Relaxed structures: PtCo3Ni

A uniaxial stress strained PtCo3Ni along [010]. Positive strain is tensile. Indices refer to the conventional cell of the ordered crystal (Cm). On the hexagonal axes of the simpler crystal in which Co and Ni aren't told apart, [010] is of the type <11-20>. The atoms and the rest of the lattice relaxed, so that the only stress is the imposed one.

PtCo3Ni (R3m), -1.5% uniaxial strain along [010], spin-polarized, relaxed in PBEsol:
{"group": "Cm", "cell": {"a": 4.477, "b": 2.533, "c": 10.326, "beta": 98.73}, "sites": [["Co", "2a", 0.0943, 0.5, 0.7849], ["Co", "2a", 0.1986, 0, 0.5963], ["Co", "2a", 0.3013, 0.5, 0.4045], ["Ni", "2a", 0.4061, 0, 0.215], ["Pt", "2a", 0.4998, 0.5, 0.9993]]}

PtCo3Ni (R3m), -1.5% uniaxial strain along [010], spin-polarized, relaxed in HSEsol:
{"group": "Cm", "cell": {"a": 4.599, "b": 2.576, "c": 10.546, "beta": 98.08}, "sites": [["Co", "2a", 0.1029, 0.5, 0.7919], ["Co", "2a", 0.2002, 0, 0.5972], ["Co", "2a", 0.2986, 0.5, 0.4021], ["Ni", "2a", 0.4075, 0, 0.2105], ["Pt", "2a", 0.4907, 0.5, 0.9982]]}

PtCo3Ni (R3m), -0.75% uniaxial strain along [010], spin-polarized, relaxed in PBEsol:
{"group": "Cm", "cell": {"a": 4.466, "b": 2.553, "c": 10.304, "beta": 98.52}, "sites": [["Co", "2a", 0.0946, 0.5, 0.785], ["Co", "2a", 0.1987, 0, 0.5963], ["Co", "2a", 0.3014, 0.5, 0.4045], ["Ni", "2a", 0.4056, 0, 0.2149], ["Pt", "2a", 0.4998, 0.5, 0.9993]]}

PtCo3Ni (R3m), -0.75% uniaxial strain along [010], spin-polarized, relaxed in HSE06:
{"group": "Cm", "cell": {"a": 4.655, "b": 2.642, "c": 10.607, "beta": 100.33}, "sites": [["Co", "2a", 0.089, 0.5, 0.7895], ["Co", "2a", 0.1942, 0, 0.596], ["Co", "2a", 0.288, 0.5, 0.4048], ["Ni", "2a", 0.4268, 0, 0.2077], ["Pt", "2a", 0.0021, 0, 0.002]]}

PtCo3Ni (R3m), -0.75% uniaxial strain along [010], spin-polarized, relaxed in HSEsol:
{"group": "Cm", "cell": {"a": 4.588, "b": 2.595, "c": 10.521, "beta": 97.74}, "sites": [["Co", "2a", 0.1032, 0.5, 0.792], ["Co", "2a", 0.2006, 0, 0.5972], ["Co", "2a", 0.298, 0.5, 0.4021], ["Ni", "2a", 0.4078, 0, 0.2104], ["Pt", "2a", 0.4904, 0.5, 0.9982]]}

PtCo3Ni (R3m), +0.75% uniaxial strain along [010], spin-polarized, relaxed in PBEsol:
{"group": "Cm", "cell": {"a": 4.443, "b": 2.591, "c": 10.26, "beta": 98.08}, "sites": [["Co", "2a", 0.1985, 0, 0.5955], ["Co", "2a", 0.3011, 0.5, 0.4037], ["Co", "2a", 0.4046, 0, 0.215], ["Ni", "2a", 0.0956, 0.5, 0.7851], ["Pt", "2a", 0.0002, 0, 0.0007]]}

PtCo3Ni (R3m), +0.75% uniaxial strain along [010], spin-polarized, relaxed in HSE06:
{"group": "Cm", "cell": {"a": 4.631, "b": 2.682, "c": 10.43, "beta": 98.15}, "sites": [["Co", "2a", 0.1984, 0, 0.5929], ["Co", "2a", 0.304, 0.5, 0.4074], ["Co", "2a", 0.4032, 0, 0.2115], ["Ni", "2a", 0.0971, 0.5, 0.7906], ["Pt", "2a", 0.4973, 0.5, 0.9977]]}

PtCo3Ni (R3m), +0.75% uniaxial strain along [010], spin-polarized, relaxed in HSEsol:
{"group": "Cm", "cell": {"a": 4.463, "b": 2.635, "c": 10.501, "beta": 95.97}, "sites": [["Co", "2a", 0.1643, 0, 0.6006], ["Co", "2a", 0.272, 0.5, 0.4023], ["Co", "2a", 0.4119, 0, 0.207], ["Ni", "2a", 0.1354, 0.5, 0.7904], ["Pt", "2a", 0.0165, 0, 0.9997]]}

PtCo3Ni (R3m), +1.5% uniaxial strain along [010], spin-polarized, relaxed in PBEsol:
{"group": "Cm", "cell": {"a": 4.431, "b": 2.611, "c": 10.238, "beta": 97.85}, "sites": [["Co", "2a", 0.1985, 0, 0.5955], ["Co", "2a", 0.3009, 0.5, 0.4037], ["Co", "2a", 0.4042, 0, 0.215], ["Ni", "2a", 0.0962, 0.5, 0.7851], ["Pt", "2a", 0.0002, 0, 0.0007]]}

PtCo3Ni (R3m), +1.5% uniaxial strain along [010], spin-polarized, relaxed in HSE06:
{"group": "Cm", "cell": {"a": 4.53, "b": 2.702, "c": 10.612, "beta": 97.35}, "sites": [["Co", "2a", 0.1973, 0, 0.597], ["Co", "2a", 0.2938, 0.5, 0.4041], ["Co", "2a", 0.4198, 0, 0.2083], ["Ni", "2a", 0.0941, 0.5, 0.7922], ["Pt", "2a", 0.495, 0.5, 0.9985]]}

PtCo3Ni (R3m), +1.5% uniaxial strain along [010], spin-polarized, relaxed in HSEsol:
{"group": "Cm", "cell": {"a": 4.451, "b": 2.654, "c": 10.475, "beta": 95.42}, "sites": [["Co", "2a", 0.163, 0, 0.6007], ["Co", "2a", 0.2693, 0.5, 0.4023], ["Co", "2a", 0.4104, 0, 0.2069], ["Ni", "2a", 0.1397, 0.5, 0.7904], ["Pt", "2a", 0.0176, 0, 0.9996]]}

PtCo3Ni (R3m), +1.5% uniaxial strain along [010], other dimensions held, spin-polarized, relaxed in PBEsol:
{"group": "Cm", "cell": {"a": 4.455, "b": 2.611, "c": 10.282, "beta": 98.3}, "sites": [["Co", "2a", 0.1984, 0, 0.5955], ["Co", "2a", 0.3012, 0.5, 0.4036], ["Co", "2a", 0.4044, 0, 0.2149], ["Ni", "2a", 0.0961, 0.5, 0.7851], ["Pt", "2a", 0.4999, 0.5, 0.0007]]}

PtCo3Ni (R3m), +1.5% uniaxial strain along [010], other dimensions held, spin-polarized, relaxed in HSEsol:
{"group": "Cm", "cell": {"a": 4.529, "b": 2.654, "c": 10.508, "beta": 98.26}, "sites": [["Co", "2a", 0.1704, 0, 0.6011], ["Co", "2a", 0.2819, 0.5, 0.4023], ["Co", "2a", 0.4156, 0, 0.2065], ["Ni", "2a", 0.1201, 0.5, 0.7906], ["Pt", "2a", 0.012, 0, 0.9996]]}
